Crystal record: RbBaBO3 (C2/m)

This crystal was modelled from NaBaBO3 (C2/m) by replacing Na by Rb.

We optimised the atoms and lattice with plane-wave r2SCAN in our DFT code, keeping the symmetry. We then ran the hybrid HSE06 (our DFT code) and the hybrid DD-r2SCANH+SOC (our DFT code) on the result. For comparison we relaxed it with PBEsol (our DFT code).

Computing times, on virtual CPUs of a shared AMD EPYC server
Method | k-points | One run
r2SCAN (our DFT code) | 5×5×4 | 58 s on 1 CPU
PBEsol (our DFT code) | 5×5×4 | 30 s on 1 CPU
r2SCAN+D3(BJ) (our DFT code) | 5×5×4 | 28 s on 1 CPU
OFR2 (VASP) | 5×5×4 | not given
HSE06 (our DFT code) | 3×3×3 | 35 s on 1 CPU
DD-r2SCANH+SOC (our DFT code) | 3×3×2 | 2.9 min on 2 CPUs
One run is the wall time to compute the 12-atom cell from scratch, at fixed geometry with those k-points, plus any analysis of its bands, orbitals and charges, which differs between methods. One run of DD-r2SCANH+SOC (our DFT code) leaves out the run for its permittivity. Semilocal runs correct the energies, forces and stresses of HSE06 (our DFT code) for a coarse k-mesh, and a single run's time leaves them out.

A machine-learned potential finds that this structure, once disturbed, distorts and gains at least 20 meV per atom. DD-r2SCANH is a dielectric-dependent global hybrid on r2SCAN, whose share of exact exchange is 1/ε∞. By the cell's electronic permittivity in r2SCAN, 1/ε∞ is 33.2%. The HSE06 k-mesh is coarse, which can put its gap about 0.05 eV off.

data_RbBaBO3
_symmetry_space_group_name_H-M 'C2/m'
_symmetry_Int_Tables_number 12
_cell_length_a 9.94
_cell_length_b 6.027
_cell_length_c 6.797
_cell_angle_alpha 90
_cell_angle_beta 103.1
_cell_angle_gamma 90
loop_
_atom_site_label
_atom_site_fract_x
_atom_site_fract_y
_atom_site_fract_z
B1 0.6641 0 0.2502
O1 0.7639 0 0.1382
O2 0.114 0.3039 0.3123
Rb1 0 0 0
Rb2 0 0 0.5
Ba1 0.3296 0 0.2735

Property | r2SCAN | HSE06 | PBEsol | DD-r2SCANH+SOC
Band gap (eV) | 3.83 | 4.90 | 3.37 | 6.60
Formation energy (eV/atom) | −2.622 | n/a | −2.466 | n/a
Volume per atom (Å³) | 16.52 | n/a | 16.14 | n/a
Harmonic-mean electron mass (m_e) | 0.593 | 0.562 | 0.564 | n/a
Mean electronic permittivity | 3.01 | n/a | 3.27 | n/a
Highest TO phonon at Γ (cm⁻¹) | 1255 | n/a | 1242 | n/a

In r2SCAN the gap is indirect; the valence edge is mainly O p.

At 0 K, r2SCAN finds it unstable, with imaginary vibration at the zone centre (down to 68i cm⁻¹).